Computed properties of ReAlSn (I4mm)

This crystal was derived from ReAlSi (I4mm) by replacing Si by Sn.

Method
We optimised the atoms and lattice with plane-wave PBEsol in Quantum ESPRESSO, keeping the symmetry. For comparison we relaxed it with the hybrid HSE06 (VASP).

Computing times, on virtual CPUs of a shared Intel Xeon server
Method | k-points | One run
PBEsol (Quantum ESPRESSO) | 9×9×9 | 2.5 min on 1 CPU
r2SCAN (VASP) | 9×9×9 | not given
r2SCANh (VASP) | 5×5×5 | not given
HSE06 (VASP) | 5×5×5 | not given
RPA@r2SCAN (VASP) | n/a | not given
One run is the wall time to compute the 3-atom cell from scratch, at fixed geometry with those k-points, plus any analysis of its bands, orbitals and charges, which differs between methods. Semilocal runs correct the energies, forces and stresses of r2SCANh (VASP) and HSE06 (VASP) for a coarse k-mesh, and a single run's time leaves them out. The RPA's time for a cell covers about twenty starts of its program, on the primitive cell and several k-meshes, which count as one run.

Spin-orbit coupling is left out of the gap, though the crystal holds Re. A mobility here is the drift mobility that phonons alone allow, with no impurities, defects or alloy disorder; a Hall mobility can be 0.6 to 2 times that. It is from the Boltzmann equation at its own method's geometry, with bands fitted to a separate HSE06 run and spin–orbit coupling added. The phonons and couplings are PBEsol's, as the program for them takes no meta-GGA. The phonons are adjusted to match the speeds of sound and zone-centre vibrations of that method, and PBEsol's permittivity is lowered by a rule tuned to measured ones. In tests with r2SCAN the mobility was 0.7 to 1.2 times the highest measured one for the purest crystals (Si, Ge, GaAs and InP). Across 33 crystals this ratio was typically 1.3, as it was with PBEsol, and between 0.8 and 5 in four cases out of five. A change of under about 10% can be numerical. The HSE06 k-mesh is coarse, which can put its gap about 0.1 eV off.

Structure
The crystal is tetragonal (I4mm). Its primitive cell in POSCAR format:
ReAlSn
1.0
0 -3.3616 0
-3.3616 0 0
1.6808 -1.6808 -4.3063
Al Sn Re
1 1 1
Direct
0.3376 0.6624 0.3249
0.6565 0.3435 0.687
0.9839 0.0161 0.0323

Stability
At 0 K, PBEsol finds no imaginary vibration at the zone centre, though the machine-learned potential SevenNet-0 finds it unstable, with imaginary vibration in a supercell of 24 atoms (down to 25i cm⁻¹). The RPA's numerical error is about 5 meV per atom in a crystal with a clear gap and 15 in one without, or at times three times that, so it doesn't resolve smaller differences. In RPA@r2SCAN (VASP), at the PBEsol geometry and so with some strain energy, this crystal's formation energy from the elements is −0.089 eV/atom.

Properties
Property | Method and value
Band gap (eV) | PBEsol gives 0.22, HSE06 gives 0.96
Formation energy (eV/atom) | PBEsol gives −0.032, HSE06 gives −0.125
Volume per atom (Å³) | PBEsol gives 16.22, HSE06 gives 16.16
Hole mobility at 300 K (mean over directions), in cm²/(V s) | PBEsol gives 131